Relaxed structures: CdMnS2

In CdMnS2, every Cd atom was replaced by Zn or Hg. Each began in the structure of CdMnS2, and the atoms and the lattice relaxed within its symmetry.

CdMnS2 (P3m1), spin-polarized, relaxed in PBE (GPAW):
{"group": "P3m1", "cell": {"a": 4.101, "c": 13.226}, "sites": [["Cd", "1a", 0, 0, 0.7451], ["Cd", "1c", "2/3", "1/3", 0.0077], ["Mn", "1a", 0, 0, 0.2544], ["Mn", "1c", "2/3", "1/3", 0.4924], ["S", "1a", 0, 0, 0.4389], ["S", "1a", 0, 0, 0.9386], ["S", "1c", "2/3", "1/3", 0.2018], ["S", "1c", "2/3", "1/3", 0.6751]]}

ZnMnS2 (P3m1), spin-polarized, relaxed in PBE (GPAW):
{"group": "P3m1", "cell": {"a": 3.912, "c": 12.847}, "sites": [["Mn", "1a", 0, 0, 0.2475], ["Mn", "1c", "2/3", "1/3", 0.506], ["S", "1a", 0, 0, 0.437], ["S", "1a", 0, 0, 0.938], ["S", "1c", "2/3", "1/3", 0.1805], ["S", "1c", "2/3", "1/3", 0.694], ["Zn", "1a", 0, 0, 0.7541], ["Zn", "1c", "2/3", "1/3", 0.9967]]}

HgMnS2 (P3m1), held on the lattice of CdMnS2, spin-polarized, relaxed in PBE (GPAW):
{"group": "P3m1", "cell": {"a": 4.101, "c": 13.225}, "sites": [["Hg", "1a", 0, 0, 0.7446], ["Hg", "1c", "2/3", "1/3", 0.0113], ["Mn", "1a", 0, 0, 0.2557], ["Mn", "1c", "2/3", "1/3", 0.4891], ["S", "1a", 0, 0, 0.4388], ["S", "1a", 0, 0, 0.9383], ["S", "1c", "2/3", "1/3", 0.2065], ["S", "1c", "2/3", "1/3", 0.6698]]}
